Relaxed structures from a DFT study of interstitial W in Al2O3 (R-3c)

They can include metastable forms and reference structures, such as a clean host or a free molecule. Learned potentials proposed many of the starting structures, and made any amorphous part.

A periodic cell (Al76O114W, charge +6), relaxed in r2SCAN:
191
Lattice="7.1392 9.6176 4.3319 11.8987 -1.3739 -4.3319 -4.7595 10.9915 -4.3319" pbc="T T T"
O 7.877 8.121 -7.566
O 5.503 9.773 -7.578
O 8.076 10.973 -7.561
Al 7.157 9.608 -6.722
Al 7.089 6.892 -6.256
Al 9.532 10.993 -6.255
Al 4.735 10.925 -6.215
O 8.767 4.059 -5.479
O 6.213 5.497 -5.422
O 10.918 5.507 -5.405
O 4.039 6.749 -5.414
O 8.754 6.741 -5.388
O 1.651 8.345 -5.421
O 6.394 8.38 -5.421
O 11.149 8.35 -5.417
O 3.821 9.599 -5.416
O 8.578 9.636 -5.41
O 1.653 10.866 -5.438
O 6.382 10.939 -5.413
O 11.173 10.877 -5.43
O 4.04 12.461 -5.375
O 8.8 12.486 -5.438
O 10.985 13.744 -5.421
O 6.226 13.756 -5.375
O 8.813 14.998 -5.415
Al 7.028 4.136 -4.584
Al 11.965 4.211 -4.585
Al 4.75 8.231 -4.568
Al 0.007 8.262 -4.586
Al 9.505 8.291 -4.568
Al 2.342 12.308 -4.57
Al 7.207 12.363 -4.57
Al 11.878 12.363 -4.586
Al 9.534 16.486 -4.568
Al 9.518 2.748 -4.405
Al 4.739 5.508 -4.086
Al 2.371 9.592 -4.094
Al 7.126 9.611 -4.084
Al 11.868 9.6 -4.11
Al -2.38 9.652 -4.11
Al 4.759 13.739 -4.137
Al 9.544 13.745 -4.093
Al 11.897 17.838 -4.086
Al 12.008 1.323 -4.037
Al 9.508 5.617 -4.038
O 8.104 0.025 -3.268
O 10.25 1.43 -3.331
O 8.011 2.773 -3.331
O 12.584 2.885 -3.268
O 10.294 4.041 -3.331
O 7.867 5.335 -3.268
O 5.489 6.971 -3.252
O 8.056 8.237 -3.264
O -1.444 8.298 -3.259
O 0.731 9.512 -3.252
O 5.479 9.503 -3.262
O 10.234 9.506 -3.257
O -1.645 11.115 -3.258
O 3.089 11.105 -3.266
O 12.573 11.088 -3.259
O 10.434 12.365 -3.251
O -1.655 13.635 -3.263
O 7.875 13.61 -3.266
O 8.068 16.481 -3.261
O 10.255 17.755 -3.252
O 5.711 4.087 -3.246
O 3.101 5.377 -3.248
O 12.582 5.376 -3.246
O 0.721 6.983 -3.246
O 10.256 7.004 -3.229
O 3.302 8.238 -3.249
O 12.825 8.257 -3.234
O 7.836 11.114 -3.248
O 0.947 12.387 -3.248
O 12.629 13.621 -3.246
O 10.252 15.228 -3.249
O 15.024 15.192 -3.234
O 12.83 16.485 -3.247
O 5.588 12.455 -3.111
O 3.231 13.664 -3.111
O 5.457 15.1 -3.111
Al 4.742 2.737 -2.39
Al 14.301 2.747 -2.409
Al 2.379 6.88 -2.412
Al 7.128 6.89 -2.409
Al 11.898 6.891 -2.39
Al -2.396 7.08 -2.395
Al 4.718 10.924 -2.428
Al 14.104 10.873 -2.395
Al -0.013 10.99 -2.42
Al 9.526 10.981 -2.42
Al 7.218 15.111 -2.428
Al 11.889 15.108 -2.412
Al 2.341 15.183 -2.428
Al 9.506 19.216 -2.409
Al 9.519 2.748 -2.134
Al 4.753 -0.012 -1.923
Al 11.968 4.135 -1.883
Al 2.423 4.154 -1.925
Al 7.093 4.176 -1.883
Al 4.752 8.216 -1.927
Al 14.284 8.19 -1.924
Al 0.017 8.271 -1.935
Al 9.51 8.255 -1.923
Al 2.311 12.333 -1.899
Al 7.201 12.322 -1.899
Al 11.866 12.367 -1.935
Al -0.022 16.507 -1.926
Al 9.546 16.495 -1.926
Al 4.765 16.562 -1.899
Al 4.759 13.74 -1.686
O 4.055 1.492 -1.078
O 6.281 2.742 -1.08
O 1.459 2.788 -1.056
O 4.059 4.012 -1.089
O -0.869 4.118 -1.147
O 1.653 5.61 -1.09
O 6.402 5.63 -1.084
O 11.132 5.554 -1.08
O 15.932 5.62 -1.082
O 13.342 6.844 -1.089
O 3.824 6.866 -1.082
O 8.583 6.874 -1.106
O 1.632 8.117 -1.069
O 6.401 8.137 -1.089
O 11.162 8.107 -1.078
O 15.93 8.129 -1.09
O 4 9.709 -1.096
O 8.79 9.734 -1.099
O 13.583 9.708 -1.056
O 1.437 10.975 -1.073
O 6.204 10.978 -1.089
O 10.991 10.976 -1.085
O 15.898 11.059 -1.147
O 3.997 12.229 -1.091
O 8.814 12.245 -1.073
O 13.569 12.199 -1.073
O 6.447 13.835 -1.091
O 11.192 13.842 -1.069
O 1.645 13.869 -1.089
O 8.629 15.097 -1.096
O 3.832 15.154 -1.091
O 1.648 16.412 -1.096
O 6.428 16.371 -1.088
O 4.026 17.999 -1.073
O 6.212 19.233 -1.098
O 8.771 4.01 -1.043
Al 16.701 9.515 -0.252
Al 7.151 9.601 -0.254
Al 2.427 1.363 -0.236
Al 4.753 5.51 -0.237
Al 9.487 5.556 -0.238
Al 2.344 9.599 -0.241
Al 11.864 9.582 -0.236
Al 9.553 13.719 -0.241
Al 2.38 17.901 -0.241
Al 4.759 2.762 0.249
Al 2.4 6.881 0.246
Al 7.121 6.889 0.238
Al 11.91 6.862 0.248
Al 4.732 10.892 0.157
Al 9.548 10.974 0.222
Al 7.238 15.139 0.157
Al 2.307 15.186 0.157
Al 14.179 10.922 0.294
O 5.633 12.342 1.045
O 3.112 13.681 1.045
O 5.532 15.195 1.046
O 5.49 4.243 1.071
O 3.292 5.5 1.08
O 8.072 5.512 1.066
O 10.253 6.725 1.084
O 5.482 6.761 1.083
O 7.871 8.349 1.08
O 3.106 8.365 1.085
O 12.635 8.355 1.068
O 5.686 9.623 1.086
O 10.447 9.606 1.074
O 7.908 10.84 1.073
O 3.128 10.912 1.098
O 12.603 10.876 1.103
O 10.233 12.474 1.098
O 8.024 13.741 1.098
W 4.759 13.739 1.738
Al 4.768 8.239 1.92
Al 9.523 8.256 1.912
Al 7.328 12.274 1.937
Al 7.154 9.589 2.398
O 8.796 9.527 3.247
O 6.213 8.267 3.263
O 6.448 11.148 3.259

A periodic cell (Al76O114W, charge -1, atomic moments summing to 0.9 μB), relaxed in r2SCAN:
191
Lattice="7.1392 9.6176 4.3319 11.8987 -1.3739 -4.3319 -4.7595 10.9915 -4.3319" pbc="T T T"
O 7.869 8.122 -7.586
O 5.502 9.659 -7.572
O 8.065 10.965 -7.587
Al 7.154 9.588 -6.735
Al 9.502 10.997 -6.251
Al 7.13 6.855 -6.247
Al 4.791 10.886 -6.227
O 8.73 4.425 -5.51
O 10.979 5.538 -5.469
O 6.194 5.491 -5.405
O 4.025 6.747 -5.413
O 8.786 6.831 -5.419
O 6.408 8.337 -5.403
O 1.644 8.357 -5.42
O 11.166 8.366 -5.423
O 3.829 9.566 -5.397
O 8.601 9.619 -5.415
O 6.451 10.844 -5.414
O 1.642 10.893 -5.412
O 11.146 10.887 -5.42
O 8.762 12.479 -5.415
O 10.941 13.74 -5.407
O 6.199 13.751 -5.382
O 8.753 15.005 -5.418
O 4.263 12.258 -5.113
Al 2.351 12.486 -4.737
Al 7.104 4.055 -4.622
Al 11.911 4.199 -4.602
Al 4.753 8.216 -4.557
Al 0.003 8.257 -4.582
Al 9.527 8.282 -4.567
Al 7.134 12.356 -4.563
Al 11.895 12.362 -4.585
Al 9.495 16.482 -4.574
W 9.321 2.764 -4.308
Al 11.943 1.342 -4.108
Al 4.767 5.473 -4.082
Al 9.451 5.597 -4.094
Al -2.385 9.618 -4.102
Al 2.382 9.649 -4.08
Al 7.139 9.607 -4.086
Al 11.904 9.623 -4.097
Al 9.51 13.735 -4.093
Al 11.889 17.821 -4.084
Al 4.788 13.716 -3.909
Al 7.217 1.525 -3.664
O 10.303 1.132 -3.271
O 12.595 2.865 -3.258
O 10.496 4.274 -3.332
O 3.101 5.392 -3.261
O 12.646 5.412 -3.254
O 0.733 6.989 -3.266
O 12.811 8.24 -3.259
O -1.456 8.259 -3.275
O 0.719 9.509 -3.257
O 5.487 9.496 -3.251
O 10.249 9.516 -3.254
O 12.613 11.099 -3.281
O 10.424 12.362 -3.252
O 3.079 13.634 -3.256
O 12.598 13.646 -3.296
O 15.008 15.233 -3.271
O 8.053 16.495 -3.254
O 8.094 -0.085 -3.215
O 5.675 4.084 -3.214
O 7.843 5.416 -3.204
O 5.473 6.971 -3.236
O 10.246 7.021 -3.248
O 3.296 8.243 -3.243
O 8.056 8.255 -3.232
O -1.665 11.098 -3.25
O 3.085 11.073 -3.198
O 7.878 11.095 -3.248
O 0.882 12.36 -3.221
O 5.739 12.363 -3.159
O -1.712 13.636 -3.218
O 7.877 13.629 -3.249
O 5.5 15.236 -3.21
O 10.232 15.219 -3.248
O 12.817 16.47 -3.241
O 10.238 17.728 -3.245
Al 14.235 2.775 -2.393
Al -2.365 6.908 -2.433
Al 2.378 6.879 -2.412
Al 7.127 6.873 -2.387
Al 11.899 6.879 -2.409
Al -0.016 10.99 -2.405
Al 4.746 10.968 -2.415
Al 9.519 10.982 -2.405
Al 2.344 15.128 -2.408
Al 7.163 15.12 -2.412
Al 11.887 15.102 -2.403
Al 9.506 19.209 -2.397
Al 4.689 2.775 -2.307
Al 14.252 10.981 -2.33
O 7.499 2.269 -2.08
Al 9.296 2.597 -1.995
Al 2.348 12.341 -1.979
Al 11.865 12.36 -1.962
Al 4.739 0.011 -1.927
Al 2.333 4.145 -1.931
Al 7.072 4.091 -1.855
Al 11.848 4.122 -1.948
Al 4.752 8.237 -1.92
Al 9.52 8.246 -1.917
Al 0.01 8.267 -1.941
Al 14.271 8.251 -1.93
Al 7.157 12.345 -1.912
Al -0.023 16.492 -1.904
Al 4.761 16.506 -1.926
Al 9.526 16.489 -1.927
O 15.906 10.839 -1.356
O -0.645 4.015 -1.15
O 13.48 12.292 -1.228
O 3.973 1.468 -1.066
O 1.46 2.727 -1.09
O 3.897 4.068 -1.055
O 1.634 5.641 -1.101
O 6.381 5.621 -1.05
O 11.152 5.613 -1.087
O 15.913 5.592 -1.068
O 3.826 6.879 -1.076
O 8.591 6.879 -1.066
O 13.349 6.869 -1.083
O 6.401 8.132 -1.077
O 11.174 8.143 -1.078
O 15.923 8.084 -1.082
O 1.652 8.15 -1.093
O 4.033 9.717 -1.078
O 8.79 9.725 -1.085
O 13.561 9.713 -1.101
O 1.438 10.989 -1.084
O 6.223 10.961 -1.09
O 10.966 10.987 -1.089
O 4.024 12.244 -1.129
O 8.792 12.252 -1.079
O 11.156 13.846 -1.088
O 1.644 13.852 -1.101
O 6.432 13.867 -1.117
O 3.83 15.122 -1.123
O 8.602 15.117 -1.089
O 1.645 16.384 -1.077
O 6.418 16.39 -1.091
O 4.03 17.974 -1.087
O 6.211 19.238 -1.091
O 8.765 4.024 -0.961
O 5.928 2.937 -0.848
Al 4.757 13.735 -0.405
Al 16.647 9.545 -0.259
Al 2.363 1.347 -0.242
Al 4.72 5.489 -0.224
Al 9.512 5.512 -0.225
Al 2.372 9.632 -0.242
Al 7.143 9.61 -0.243
Al 11.953 9.649 -0.248
Al 9.525 13.737 -0.239
Al 2.381 17.857 -0.236
Al 2.382 6.892 0.24
Al 11.895 6.888 0.232
Al 4.751 10.967 0.22
Al 9.539 10.982 0.236
Al 2.362 15.113 0.229
Al 7.157 15.128 0.215
Al 7.115 6.867 0.25
Al 4.678 2.76 0.365
O 5.58 12.469 0.932
O 3.094 10.871 1.046
O 3.309 13.723 1
O 5.494 15.025 1.01
O 3.265 5.518 1.103
O 8.047 5.511 1.099
O 5.467 6.768 1.094
O 10.245 6.76 1.082
O 7.859 8.348 1.084
O 3.106 8.36 1.085
O 12.626 8.358 1.086
O 5.678 9.614 1.088
O 10.432 9.608 1.079
O 7.886 10.857 1.07
O 12.569 10.896 1.114
O 10.227 12.482 1.088
O 8.06 13.743 1.068
O 5.42 4.274 1.162
Al 4.747 8.242 1.93
Al 9.516 8.248 1.917
Al 7.178 12.325 1.899
Al 4.812 13.677 2.044
Al 7.133 9.591 2.4
O 6.212 8.225 3.249
O 8.778 9.489 3.246
O 6.431 11.079 3.226

A periodic cell (Al76O114W, charge +1, atomic moments summing to 0.9 μB), relaxed in r2SCAN:
191
Lattice="7.1392 9.6176 4.3319 11.8987 -1.3739 -4.3319 -4.7595 10.9915 -4.3319" pbc="T T T"
O 7.869 8.132 -7.586
O 5.488 9.661 -7.571
O 8.091 10.972 -7.58
Al 7.151 9.609 -6.736
Al 7.128 6.879 -6.259
Al 9.528 10.997 -6.26
Al 4.761 10.925 -6.243
O 8.689 4.395 -5.453
O 6.188 5.516 -5.415
O 10.975 5.523 -5.445
O 4.02 6.761 -5.41
O 8.79 6.827 -5.424
O 1.648 8.351 -5.413
O 6.41 8.355 -5.409
O 11.175 8.368 -5.419
O 3.832 9.596 -5.399
O 8.596 9.635 -5.415
O 1.648 10.874 -5.414
O 6.411 10.871 -5.399
O 11.172 10.884 -5.419
O 8.792 12.478 -5.416
O 10.978 13.738 -5.413
O 6.24 13.757 -5.362
O 8.798 15.004 -5.407
O 4.037 12.425 -5.348
Al 7.056 4.138 -4.581
Al 11.969 4.205 -4.581
Al 4.761 8.235 -4.564
Al 0 8.251 -4.579
Al 9.526 8.292 -4.575
Al 2.354 12.349 -4.557
Al 7.16 12.35 -4.559
Al 11.895 12.365 -4.575
Al 9.519 16.486 -4.569
W 9.52 2.748 -4.337
Al 11.982 1.358 -4.082
Al 4.731 5.514 -4.089
Al 9.5 5.604 -4.108
Al -2.38 9.627 -4.1
Al 2.38 9.611 -4.085
Al 7.136 9.612 -4.089
Al 11.899 9.619 -4.095
Al 9.523 13.74 -4.089
Al 11.892 17.813 -4.088
Al 4.759 13.739 -3.929
O 10.515 4.296 -3.255
O 0.733 6.987 -3.25
O 10.254 7.026 -3.252
O 12.824 8.247 -3.252
O -1.452 8.266 -3.264
O 0.732 9.511 -3.251
O 10.248 9.522 -3.253
O -1.64 11.101 -3.254
O 12.619 11.101 -3.256
O 10.44 12.366 -3.25
O 15.008 15.234 -3.264
O 8.062 16.486 -3.252
O 8.063 -0.027 -3.219
O 10.348 1.102 -3.211
O 7.69 2.833 -3.223
O 12.635 2.876 -3.23
O 5.636 4.146 -3.245
O 3.098 5.389 -3.249
O 7.861 5.381 -3.237
O 12.678 5.416 -3.247
O 5.485 6.985 -3.245
O 3.304 8.244 -3.242
O 8.059 8.249 -3.245
O 5.489 9.503 -3.246
O 3.101 11.098 -3.242
O 7.868 11.1 -3.246
O 0.92 12.368 -3.246
O 5.687 12.355 -3.22
O -1.646 13.631 -3.246
O 3.097 13.626 -3.221
O 7.873 13.623 -3.248
O 12.626 13.627 -3.248
O 5.494 15.234 -3.225
O 10.246 15.221 -3.245
O 12.822 16.469 -3.248
O 10.243 17.737 -3.244
Al 4.748 2.745 -2.405
Al 14.292 2.752 -2.4
Al -2.38 6.936 -2.421
Al 2.384 6.877 -2.405
Al 7.134 6.876 -2.403
Al 11.902 6.883 -2.407
Al -0.002 10.993 -2.407
Al 4.753 10.968 -2.405
Al 9.521 10.993 -2.406
Al 14.244 10.967 -2.407
Al 2.364 15.129 -2.409
Al 7.161 15.119 -2.411
Al 11.89 15.108 -2.403
Al 9.507 19.214 -2.396
Al 9.518 2.701 -2.054
Al 4.755 -0.008 -1.927
Al 2.392 4.125 -1.927
Al 7.101 4.137 -1.922
Al 11.932 4.146 -1.925
Al 4.763 8.242 -1.921
Al 9.512 8.25 -1.928
Al 14.275 8.23 -1.925
Al 0.013 8.265 -1.936
Al 7.156 12.35 -1.923
Al 2.358 12.36 -1.921
Al 11.886 12.362 -1.932
Al -0.001 16.485 -1.925
Al 4.766 16.511 -1.927
Al 9.52 16.486 -1.925
O 4.042 1.48 -1.083
O 1.503 2.723 -1.086
O 6.214 2.747 -1.071
O -0.549 4.036 -1.109
O 4.034 4.011 -1.08
O 1.689 5.626 -1.085
O 6.406 5.612 -1.076
O 11.17 5.607 -1.079
O 15.93 5.591 -1.078
O 3.851 6.876 -1.078
O 8.596 6.867 -1.088
O 13.353 6.866 -1.08
O 1.658 8.14 -1.087
O 6.412 8.133 -1.081
O 11.157 8.123 -1.084
O 15.923 8.087 -1.079
O 4.031 9.729 -1.08
O 8.787 9.73 -1.086
O 13.5 9.697 -1.084
O 15.663 10.816 -1.077
O 1.457 10.993 -1.08
O 6.216 10.988 -1.08
O 10.968 10.99 -1.085
O 4.025 12.245 -1.107
O 13.542 12.237 -1.102
O 8.791 12.253 -1.082
O 11.165 13.848 -1.086
O 1.646 13.856 -1.084
O 6.422 13.853 -1.111
O 3.832 15.123 -1.112
O 8.599 15.111 -1.085
O 1.652 16.378 -1.086
O 6.418 16.381 -1.089
O 4.031 17.976 -1.086
O 6.216 19.235 -1.09
O 8.765 4.002 -1.034
Al 4.761 13.74 -0.403
Al 2.408 1.356 -0.243
Al 4.76 5.497 -0.237
Al 9.519 5.513 -0.234
Al 16.678 9.509 -0.224
Al 2.378 9.62 -0.24
Al 7.142 9.615 -0.242
Al 11.859 9.599 -0.242
Al 9.522 13.735 -0.241
Al 2.383 17.867 -0.243
Al 4.756 2.752 0.242
Al 2.42 6.888 0.243
Al 7.137 6.872 0.242
Al 11.901 6.868 0.24
Al 14.209 10.908 0.249
Al 4.76 10.975 0.235
Al 9.519 10.991 0.237
Al 2.359 15.128 0.228
Al 7.165 15.129 0.225
O 5.513 12.486 1.035
O 3.28 13.722 1.031
O 5.482 15.053 1.017
O 5.488 4.234 1.082
O 3.311 5.498 1.086
O 8.063 5.499 1.08
O 5.492 6.757 1.086
O 10.247 6.758 1.08
O 12.621 8.347 1.087
O 3.123 8.364 1.085
O 7.867 8.354 1.08
O 5.683 9.619 1.088
O 10.428 9.611 1.078
O 3.109 10.88 1.079
O 7.873 10.875 1.076
O 12.59 10.862 1.086
O 10.245 12.476 1.08
O 8.065 13.74 1.071
Al 4.767 8.237 1.928
Al 9.516 8.245 1.922
Al 7.178 12.35 1.923
Al 4.76 13.785 2.056
Al 7.145 9.611 2.403
O 6.22 8.238 3.245
O 8.793 9.502 3.246
O 6.418 11.105 3.237

A periodic cell (Al76O114W, charge +3, atomic moments summing to 2.8 μB), relaxed in r2SCAN:
191
Lattice="7.1392 9.6176 4.3319 11.8987 -1.3739 -4.3319 -4.7595 10.9915 -4.3319" pbc="T T T"
O 7.861 8.132 -7.589
O 8.045 10.977 -7.579
O 5.481 9.666 -7.489
Al 7.163 9.595 -6.7
Al 7.134 6.864 -6.24
Al 9.527 10.996 -6.244
Al 4.752 10.986 -6.042
O 8.711 4.395 -5.378
O 6.199 5.497 -5.4
O 10.97 5.483 -5.428
O 4.023 6.751 -5.407
O 8.794 6.809 -5.419
O 1.648 8.344 -5.41
O 6.419 8.345 -5.398
O 11.187 8.354 -5.406
O 3.827 9.595 -5.363
O 8.602 9.626 -5.408
O 1.638 10.869 -5.402
O 6.424 10.875 -5.372
O 11.175 10.874 -5.416
O 4.022 12.494 -5.379
O 8.797 12.478 -5.407
O 10.975 13.743 -5.402
O 6.219 13.752 -5.407
O 8.796 15.006 -5.392
Al -0.006 8.241 -4.577
Al 4.765 8.213 -4.565
Al 9.526 8.259 -4.571
Al 2.352 12.369 -4.576
Al 7.158 12.383 -4.571
Al 11.884 12.364 -4.576
Al 7.109 4.139 -4.542
Al 11.921 4.149 -4.545
Al 9.511 16.475 -4.547
Al 4.753 5.491 -4.077
Al 9.508 5.521 -4.074
Al -2.378 9.618 -4.088
Al 2.362 9.596 -4.075
Al 7.162 9.61 -4.076
Al 11.883 9.613 -4.105
Al 9.521 13.745 -4.074
Al 4.751 13.765 -4.091
Al 11.967 1.416 -4.002
Al 11.913 17.802 -4.046
O 7.892 2.836 -3.277
O 10.447 4.119 -3.266
O 0.729 6.979 -3.251
O -1.453 8.262 -3.254
O 5.493 9.489 -3.27
O 3.092 11.106 -3.273
O 12.593 11.095 -3.26
O 5.689 12.379 -3.276
O 3.097 13.636 -3.253
O 15 15.227 -3.255
O 10.254 17.765 -3.254
O 10.301 1.256 -3.161
O 12.661 2.884 -3.203
O 5.681 4.106 -3.248
O 3.106 5.374 -3.239
O 7.861 5.388 -3.22
O 12.633 5.396 -3.242
O 5.486 6.974 -3.235
O 10.253 6.988 -3.249
O 3.298 8.228 -3.238
O 8.065 8.247 -3.231
O 12.853 8.26 -3.246
O 0.728 9.502 -3.235
O 10.251 9.505 -3.248
O -1.656 11.101 -3.242
O 7.879 11.108 -3.243
O 0.915 12.362 -3.245
O 10.436 12.37 -3.24
O -1.656 13.627 -3.239
O 7.867 13.633 -3.238
O 12.617 13.62 -3.236
O 5.483 15.23 -3.245
O 10.252 15.231 -3.237
O 8.066 16.493 -3.242
O 12.826 16.465 -3.236
O 8.044 0.002 -3.139
Al 4.76 10.99 -2.591
Al 4.755 2.741 -2.395
Al 9.526 2.771 -2.39
Al 14.297 2.754 -2.378
Al -2.393 6.945 -2.407
Al 2.375 6.859 -2.406
Al 7.141 6.871 -2.401
Al 11.881 6.861 -2.404
Al -0.007 10.986 -2.409
Al 9.527 10.991 -2.408
Al 14.173 11.018 -2.437
Al 2.366 15.126 -2.433
Al 7.136 15.126 -2.419
Al 11.894 15.105 -2.386
Al 9.494 19.212 -2.367
Al 4.758 -0.006 -1.916
Al 2.402 4.127 -1.908
Al 7.133 4.132 -1.912
Al 11.91 4.128 -1.903
Al -0.003 8.237 -1.931
Al 4.753 8.218 -1.94
Al 9.525 8.242 -1.929
Al 14.194 8.192 -1.901
Al 2.351 12.384 -1.95
Al 7.163 12.372 -1.945
Al 11.877 12.375 -1.92
W 16.665 12.396 -1.937
Al -0.006 16.466 -1.919
Al 4.757 16.51 -1.946
Al 9.515 16.474 -1.912
O 6.241 10.955 -1.151
O 4.047 12.29 -1.157
O 4.04 1.48 -1.076
O 1.476 2.696 -1.074
O 6.216 2.749 -1.089
O 4.032 4.006 -1.074
O 8.788 4.015 -1.089
O 1.662 5.601 -1.07
O 6.402 5.615 -1.078
O 11.164 5.61 -1.083
O 15.924 5.626 -1.075
O 13.348 6.849 -1.068
O 3.835 6.873 -1.065
O 8.59 6.886 -1.077
O 1.64 8.11 -1.08
O 11.179 8.13 -1.091
O 6.39 8.152 -1.06
O 15.934 8.216 -1.091
O 3.99 9.724 -1.146
O 8.813 9.728 -1.08
O 13.551 9.723 -1.097
O 1.488 11 -1.058
O 10.985 10.994 -1.077
O 8.785 12.245 -1.063
O 13.596 12.225 -1.096
O 6.393 13.824 -1.068
O 11.17 13.843 -1.067
O 1.629 13.863 -1.098
O 8.59 15.098 -1.08
O 3.801 15.156 -1.12
O 1.634 16.391 -1.085
O 6.412 16.377 -1.102
O 4.023 17.984 -1.093
O 6.217 19.231 -1.085
O -0.567 3.948 -1.01
O 15.807 10.75 -0.999
Al 4.712 13.822 -0.362
Al 2.349 9.573 -0.278
Al 7.191 9.608 -0.274
Al 2.411 1.356 -0.219
Al 4.757 5.489 -0.24
Al 9.512 5.505 -0.25
Al 11.885 9.609 -0.235
Al 9.523 13.732 -0.234
Al 2.389 17.857 -0.231
Al 4.762 10.989 -0.129
Al 4.753 2.748 0.247
Al 2.383 6.857 0.245
Al 7.137 6.86 0.23
Al 11.893 6.866 0.248
Al 16.675 9.585 0.174
Al 9.536 10.988 0.241
Al 2.328 15.148 0.209
Al 7.163 15.13 0.214
Al 14.249 10.967 0.283
O 3.225 13.712 0.979
O 5.478 15.087 0.982
O 5.478 4.234 1.081
O 3.308 5.506 1.103
O 8.057 5.504 1.07
O 5.494 6.745 1.08
O 10.242 6.764 1.074
O 3.105 8.38 1.096
O 7.837 8.364 1.089
O 12.63 8.353 1.079
O 10.438 9.612 1.085
O 5.554 9.665 1.106
O 7.855 10.843 1.1
O 3.246 10.944 1.118
O 12.617 10.873 1.085
O 5.526 12.242 1.109
O 10.236 12.471 1.098
O 8.053 13.742 1.086
Al 4.743 8.14 1.922
Al 9.538 8.235 1.923
Al 7.265 12.361 1.941
Al 4.761 10.925 2.193
Al 7.211 9.544 2.432
O 6.192 8.243 3.247
O 6.284 11 3.243
O 8.806 9.502 3.263
